Relaxed structures: Zr5Pb3Se

In Zr5Pb3Se, one Se atom in 4 was replaced by P, S or Te. All runs used one cell of 36 atoms, in which the atoms and the lattice relaxed.

Zr5Pb3Se (P63/mcm), relaxed in HSE06:
{"group": "P6_3/mcm", "cell": {"a": 8.677, "c": 6.087}, "sites": [["Pb", "6g", 0, 0.3956, 0.75], ["Se", "2b", 0, 0, 0], ["Zr", "4d", "1/3", "2/3", 0], ["Zr", "6g", 0, 0.2604, 0.25]]}

Zr5Pb3Se (P63/mcm), relaxed in HISS:
{"group": "P6_3/mcm", "cell": {"a": 8.659, "c": 6.081}, "sites": [["Pb", "6g", 0, 0.3956, 0.75], ["Se", "2b", 0, 0, 0], ["Zr", "4d", "1/3", "2/3", 0], ["Zr", "6g", 0, 0.2607, 0.25]]}

P substituting for Se in Zr5Pb3Se (P63/mcm), 1 in 4, relaxed in r2SCAN:
{"group": "P-31m", "cell": {"a": 8.701, "c": 12.227}, "sites": [["P", "1a", 0, 0, 0], ["Pb", "6k", 0, 0.3943, 0.3745], ["Pb", "6k", 0, 0.3986, 0.8741], ["Se", "1b", 0, 0, 0.5], ["Se", "2e", 0, 0, 0.2493], ["Zr", "2c", "1/3", "2/3", 0], ["Zr", "2d", "1/3", "2/3", 0.5], ["Zr", "4h", "1/3", "2/3", 0.2509], ["Zr", "6k", 0, 0.253, 0.1182], ["Zr", "6k", 0, 0.2609, 0.6251]]}

P substituting for Se in Zr5Pb3Se (P63/mcm), 1 in 4, relaxed in PBEsol:
{"group": "P-31m", "cell": {"a": 8.622, "c": 12.075}, "sites": [["P", "1a", 0, 0, 0], ["Pb", "6k", 0, 0.3944, 0.3745], ["Pb", "6k", 0, 0.3982, 0.8743], ["Se", "1b", 0, 0, 0.5], ["Se", "2e", 0, 0, 0.2491], ["Zr", "2c", "1/3", "2/3", 0], ["Zr", "2d", "1/3", "2/3", 0.5], ["Zr", "4h", "1/3", "2/3", 0.2507], ["Zr", "6k", 0, 0.2527, 0.1188], ["Zr", "6k", 0, 0.2598, 0.6253]]}

P substituting for Se in Zr5Pb3Se (P63/mcm), 1 in 4, relaxed in HSE06:
{"group": "P-31m", "cell": {"a": 8.666, "c": 12.157}, "sites": [["P", "1a", 0, 0, 0], ["Pb", "6k", 0, 0.3948, 0.3744], ["Pb", "6k", 0, 0.3989, 0.8742], ["Se", "1b", 0, 0, 0.5], ["Se", "2e", 0, 0, 0.2494], ["Zr", "2c", "1/3", "2/3", 0], ["Zr", "2d", "1/3", "2/3", 0.5], ["Zr", "4h", "1/3", "2/3", 0.2508], ["Zr", "6k", 0, 0.2527, 0.1185], ["Zr", "6k", 0, 0.2603, 0.625]]}

P substituting for Se in Zr5Pb3Se (P63/mcm), 1 in 4, relaxed in HISS:
{"group": "P-31m", "cell": {"a": 8.648, "c": 12.143}, "sites": [["P", "1a", 0, 0, 0], ["Pb", "6k", 0, 0.3948, 0.3744], ["Pb", "6k", 0, 0.399, 0.8742], ["Se", "1b", 0, 0, 0.5], ["Se", "2e", 0, 0, 0.2494], ["Zr", "2c", "1/3", "2/3", 0], ["Zr", "2d", "1/3", "2/3", 0.5], ["Zr", "4h", "1/3", "2/3", 0.2508], ["Zr", "6k", 0, 0.2529, 0.1184], ["Zr", "6k", 0, 0.2606, 0.6249]]}

S substituting for Se in Zr5Pb3Se (P63/mcm), 1 in 4, relaxed in r2SCAN:
{"group": "P-31m", "cell": {"a": 8.696, "c": 12.217}, "sites": [["Pb", "6k", 0, 0.3946, 0.3746], ["Pb", "6k", 0, 0.3977, 0.874], ["S", "1a", 0, 0, 0], ["Se", "1b", 0, 0, 0.5], ["Se", "2e", 0, 0, 0.2486], ["Zr", "2c", "1/3", "2/3", 0], ["Zr", "2d", "1/3", "2/3", 0.5], ["Zr", "4h", "1/3", "2/3", 0.2502], ["Zr", "6k", 0, 0.2553, 0.1189], ["Zr", "6k", 0, 0.261, 0.6249]]}

S substituting for Se in Zr5Pb3Se (P63/mcm), 1 in 4, relaxed in PBEsol:
{"group": "P-31m", "cell": {"a": 8.615, "c": 12.074}, "sites": [["Pb", "6k", 0, 0.3946, 0.3745], ["Pb", "6k", 0, 0.3979, 0.874], ["S", "1a", 0, 0, 0], ["Se", "1b", 0, 0, 0.5], ["Se", "2e", 0, 0, 0.2489], ["Zr", "2c", "1/3", "2/3", 0], ["Zr", "2d", "1/3", "2/3", 0.5], ["Zr", "4h", "1/3", "2/3", 0.2502], ["Zr", "6k", 0, 0.2536, 0.119], ["Zr", "6k", 0, 0.2598, 0.625]]}

S substituting for Se in Zr5Pb3Se (P63/mcm), 1 in 4, relaxed in HSE06:
{"group": "P-31m", "cell": {"a": 8.66, "c": 12.149}, "sites": [["Pb", "6k", 0, 0.3951, 0.3745], ["Pb", "6k", 0, 0.3981, 0.8739], ["S", "1a", 0, 0, 0], ["Se", "1b", 0, 0, 0.5], ["Se", "2e", 0, 0, 0.2486], ["Zr", "2c", "1/3", "2/3", 0], ["Zr", "2d", "1/3", "2/3", 0.5], ["Zr", "4h", "1/3", "2/3", 0.2502], ["Zr", "6k", 0, 0.2547, 0.1188], ["Zr", "6k", 0, 0.2604, 0.6248]]}

S substituting for Se in Zr5Pb3Se (P63/mcm), 1 in 4, relaxed in HISS:
{"group": "P-31m", "cell": {"a": 8.642, "c": 12.136}, "sites": [["Pb", "6k", 0, 0.3951, 0.3745], ["Pb", "6k", 0, 0.398, 0.8739], ["S", "1a", 0, 0, 0], ["Se", "1b", 0, 0, 0.5], ["Se", "2e", 0, 0, 0.2486], ["Zr", "2c", "1/3", "2/3", 0], ["Zr", "2d", "1/3", "2/3", 0.5], ["Zr", "4h", "1/3", "2/3", 0.2502], ["Zr", "6k", 0, 0.2554, 0.1188], ["Zr", "6k", 0, 0.2608, 0.6246]]}

Te substituting for Se in Zr5Pb3Se (P63/mcm), 1 in 4, relaxed in r2SCAN:
{"group": "P-31m", "cell": {"a": 8.739, "c": 12.312}, "sites": [["Pb", "6k", 0, 0.3922, 0.8762], ["Pb", "6k", 0, 0.3958, 0.3763], ["Se", "1b", 0, 0, 0.5], ["Se", "2e", 0, 0, 0.2526], ["Te", "1a", 0, 0, 0], ["Zr", "2c", "1/3", "2/3", 0], ["Zr", "2d", "1/3", "2/3", 0.5], ["Zr", "4h", "1/3", "2/3", 0.2502], ["Zr", "6k", 0, 0.261, 0.6253], ["Zr", "6k", 0, 0.2679, 0.1338]]}

Te substituting for Se in Zr5Pb3Se (P63/mcm), 1 in 4, relaxed in PBEsol:
{"group": "P-31m", "cell": {"a": 8.659, "c": 12.156}, "sites": [["Pb", "6k", 0, 0.3917, 0.8762], ["Pb", "6k", 0, 0.3959, 0.3764], ["Se", "1b", 0, 0, 0.5], ["Se", "2e", 0, 0, 0.2521], ["Te", "1a", 0, 0, 0], ["Zr", "2c", "1/3", "2/3", 0], ["Zr", "2d", "1/3", "2/3", 0.5], ["Zr", "4h", "1/3", "2/3", 0.2502], ["Zr", "6k", 0, 0.2598, 0.6253], ["Zr", "6k", 0, 0.2676, 0.1335]]}

Te substituting for Se in Zr5Pb3Se (P63/mcm), 1 in 4, relaxed in HSE06:
{"group": "P-31m", "cell": {"a": 8.702, "c": 12.242}, "sites": [["Pb", "6k", 0, 0.3925, 0.8763], ["Pb", "6k", 0, 0.3962, 0.3764], ["Se", "1b", 0, 0, 0.5], ["Se", "2e", 0, 0, 0.2524], ["Te", "1a", 0, 0, 0], ["Zr", "2c", "1/3", "2/3", 0], ["Zr", "2d", "1/3", "2/3", 0.5], ["Zr", "4h", "1/3", "2/3", 0.2502], ["Zr", "6k", 0, 0.2605, 0.6256], ["Zr", "6k", 0, 0.2675, 0.1339]]}

Te substituting for Se in Zr5Pb3Se (P63/mcm), 1 in 4, relaxed in HISS:
{"group": "P-31m", "cell": {"a": 8.685, "c": 12.226}, "sites": [["Pb", "6k", 0, 0.3927, 0.8763], ["Pb", "6k", 0, 0.3962, 0.3763], ["Se", "1b", 0, 0, 0.5], ["Se", "2e", 0, 0, 0.2525], ["Te", "1a", 0, 0, 0], ["Zr", "2c", "1/3", "2/3", 0], ["Zr", "2d", "1/3", "2/3", 0.5], ["Zr", "4h", "1/3", "2/3", 0.2502], ["Zr", "6k", 0, 0.2609, 0.6256], ["Zr", "6k", 0, 0.2675, 0.1338]]}
